Relaxed structures: WMoO6

Biaxial strain was applied to a sheet of WMoO6 in its plane. Positive strain is tensile. Only the atoms relaxed in the strained cells.

A sheet of WMoO6, -2% biaxial strain in its plane, relaxed in r2SCAN (VASP):
8
Lattice="3.6325 0 0 0 3.7467 0 0 0 19.3206" pbc="T T F"
O 1.816 1.024 6.416
Mo 1.816 1.1 8.083
O 1.816 2.848 8.394
O 0 0.89 8.661
O 1.816 0.932 10.625
O 0 2.749 10.907
W 0 0.825 11.218
O 0 0.854 12.912

A sheet of WMoO6, -2% biaxial strain in its plane, relaxed in PBEsol (VASP):
8
Lattice="3.6402 0 0 0 3.7303 0 0 0 19.3206" pbc="T T F"
O 1.82 1.005 6.432
Mo 1.82 1.072 8.103
O 1.82 2.832 8.41
O 0 0.886 8.668
O 1.82 0.926 10.617
O 0 2.744 10.888
W 0 0.844 11.199
O 0 0.864 12.899

A sheet of WMoO6, +2% biaxial strain in its plane, relaxed in PBEsol (VASP):
8
Lattice="3.7887 0 0 0 3.8826 0 0 0 19.3206" pbc="T T F"
O 1.894 1.06 6.565
Mo 1.894 1.213 8.23
O 1.894 2.964 8.443
O 0 0.973 8.715
O 1.894 0.947 10.583
O 0 2.835 10.846
W 0 0.768 11.069
O 0 0.868 12.765
